NbSbI (R3m)

This crystal was derived from NbPCl (R3m; itself made from CrS2 by substitution) by replacing P by Sb, then replacing Cl by I.

VASP relaxed the cell in PBE+D3(BJ), with PBE PAW potentials (Nb_sv, Sb, I), a 520 eV cutoff, Gaussian smearing of 0.1 eV.

Computing times, on virtual CPUs of a shared server
Method | k-points | One run
PBE+D3(BJ) (VASP) | 13×13×13 | 4.8 min on 2 CPUs
r2SCAN (VASP) | 13×13×13 | 12 min on 1 CPU
One run is the wall time to compute the 3-atom cell from scratch, at fixed geometry with those k-points, plus any analysis of its bands, orbitals and charges, which differs between methods.

A machine-learned potential finds that this structure, once disturbed, distorts and gains at least 58 meV per atom. The density of states is a broadened average over interpolated bands, and can be 20% or more from the value at the Fermi level itself. The formation energy's elemental references include the I2 molecule. The Fermi velocity is from interpolated bands, which at times puts it 10 to 20% too low.

Property | PBE+D3(BJ)
Formation energy (eV/atom) | −0.126
Volume per atom (Å³) | 26.38
Density of states at E_F (states/eV per atom) | 1.00
Mean Fermi velocity (10⁵ m/s) | 2.6

It has no band gap in PBE+D3(BJ), and the states at the Fermi level are mainly Nb d. Local-orbital optB88-vdW in the program SIESTA has no result, as it relaxes the crystal to another structure.

data_NbSbI
_symmetry_space_group_name_H-M 'R3m'
_symmetry_Int_Tables_number 160
_cell_length_a 3.377
_cell_length_b 3.377
_cell_length_c 24.049
_cell_angle_alpha 90
_cell_angle_beta 90
_cell_angle_gamma 120
loop_
_atom_site_label
_atom_site_fract_x
_atom_site_fract_y
_atom_site_fract_z
Sb1 0 0 0.4224
I1 0 0 0.5805
Nb1 0 0 0.9971